Relaxed structures: Cd2ZnTe3

Films of Cd2ZnTe3 with (100) faces were cut to different thicknesses. Each has the bulk's composition, and bare surfaces. Indices refer to the conventional cell of the ordered crystal (I-4m2). On the cubic axes of the simpler crystal in which Zn and Cd aren't told apart, (100) is of the type {110}. The in-plane lattice was held at the bulk's, and all atoms relaxed.

The (100) surface of Cd2ZnTe3 (I-4m2), 4.5 Å film, relaxed in PBEsol (GPAW):
12
Lattice="4.4672 0 0 0 19.0866 0 0 0 15.2389" pbc="T T F"
Te 0 1.661 6.236
Te 0 14.535 6.234
Te 0 8.355 6.284
Cd 2.234 2.875 7.289
Zn 2.234 9.329 7.267
Cd 2.234 15.734 7.298
Cd 0 6.19 7.941
Cd 0 12.418 7.95
Zn 0 18.872 7.972
Te 2.234 4.991 9.005
Te 2.234 11.204 9.003
Te 2.234 17.898 8.954

The (100) surface of Cd2ZnTe3 (I-4m2), 6.7 Å film, relaxed in PBEsol (GPAW):
18
Lattice="4.4672 0 0 0 19.0866 0 0 0 17.4779" pbc="T T F"
Te 0 8.151 6.301
Te 0 14.277 6.261
Te 0 1.427 6.394
Cd 2.234 2.874 7.021
Zn 2.234 9.298 7.011
Cd 2.234 15.682 6.981
Zn 0 0.234 8.739
Te 2.234 5.037 8.739
Cd 0 6.77 8.739
Te 2.234 11.225 8.739
Cd 0 12.966 8.739
Te 2.234 17.814 8.739
Cd 2.234 2.874 10.457
Zn 2.234 9.298 10.467
Cd 2.234 15.682 10.496
Te 0 1.427 11.084
Te 0 8.151 11.177
Te 0 14.277 11.217

The (100) surface of Cd2ZnTe3 (I-4m2), 9.0 Å film, relaxed in PBEsol (GPAW):
24
Lattice="4.4672 0 0 0 19.0866 0 0 0 19.7168" pbc="T T F"
Te 0 14.236 6.222
Te 0 1.425 6.302
Te 0 8.243 6.288
Cd 2.234 2.788 7.114
Zn 2.234 9.293 7.149
Cd 2.234 15.573 7.088
Zn 0 0.11 8.543
Cd 0 6.643 8.557
Cd 0 12.826 8.605
Te 2.234 4.954 8.796
Te 2.234 17.741 8.775
Te 2.234 11.145 8.951
Te 0 1.602 10.766
Te 0 8.197 10.942
Te 0 14.498 10.921
Cd 2.234 3.283 11.112
Zn 2.234 9.654 11.173
Cd 2.234 16.186 11.16
Cd 0 6.03 12.629
Cd 0 12.331 12.602
Zn 0 18.836 12.568
Te 2.234 10.968 13.415
Te 2.234 17.786 13.429
Te 2.234 4.693 13.495
